Relaxed structures: Cu2GaAlSe4

One point defect at a time was put into Cu2GaAlSe4: Al vacancy; Se interstitial. The perfect cell has 40 atoms. Its lattice was held, and the atoms relaxed.

A neutral Al vacancy in Cu2GaAlSe4 (I-4), 40-atom cell, relaxed in LDA:
{"group": "I-4", "cell": {"a": 12.307, "c": 10.945}, "sites": [["Al", "8g", 0.0998, 0.7, 0.0015], ["Cu", "2a", 0, 0, 0], ["Cu", "2c", 0, 0.5, 0.25], ["Cu", "8g", 0.0926, 0.2, 0.7451], ["Cu", "8g", 0.0978, 0.7072, 0.5053], ["Ga", "2d", 0, 0.5, 0.75], ["Ga", "8g", 0.1042, 0.1918, 0.2552], ["Se", "8g", 0.0435, 0.86, 0.615], ["Se", "8g", 0.0467, 0.3502, 0.375], ["Se", "8g", 0.0519, 0.853, 0.1266], ["Se", "8g", 0.0554, 0.3478, 0.8758], ["Se", "8g", 0.2468, 0.7529, 0.3761]]}

A neutral Se interstitial in Cu2GaAlSe4 (I-4), 40-atom cell, relaxed in LDA:
41
Lattice="-8.2556 -2.7519 5.4724 2.7519 -8.2556 5.4724 8.2556 2.7519 5.4724" pbc="T T T"
Cu -0.007 -2.776 2.718
Ga 2.908 0.06 2.852
Se 1.361 -4.141 4.069
Se -1.408 -1.432 4.062
Se 4.216 -1.447 4.167
Al -0.005 -5.63 5.333
Cu -2.795 -2.809 5.374
Cu 2.769 -2.799 5.388
Al -0.016 -0.017 5.385
Al 5.513 -0.051 5.646
Cu 3.011 -7.858 5.861
Se -1.462 -4.293 6.607
Se 1.425 -1.388 6.699
Se 4.024 -4.172 6.816
Se 4.002 1.331 6.871
Se 1.315 -6.747 6.958
Se -6.778 -4.084 7.026
Se 6.863 -1.506 6.97
Ga -0.015 -2.871 7.881
Cu -2.779 -5.499 8.138
Ga -0.065 -8.281 8.188
Cu 2.674 -0.08 8.189
Cu 2.735 -5.438 8.3
Ga 5.439 -2.882 8.259
Se -1.933 -1.669 8.64
Se -4.186 -9.687 9.504
Se -1.453 -6.848 9.532
Se 6.862 -4.325 9.531
Se 1.268 -4.104 9.53
Se 4.045 -1.405 9.547
Se 4.125 -6.833 9.567
Se -0.78 -1.577 10.697
Al -2.871 -8.24 10.847
Cu -0.139 -5.436 10.856
Al 2.64 -2.729 10.935
Cu 5.459 -5.534 10.981
Se -1.446 -9.65 12.11
Se 1.358 -6.766 12.09
Se 4.113 -4.096 12.252
Cu -0.177 -8.01 13.262
Ga 2.718 -5.501 13.596
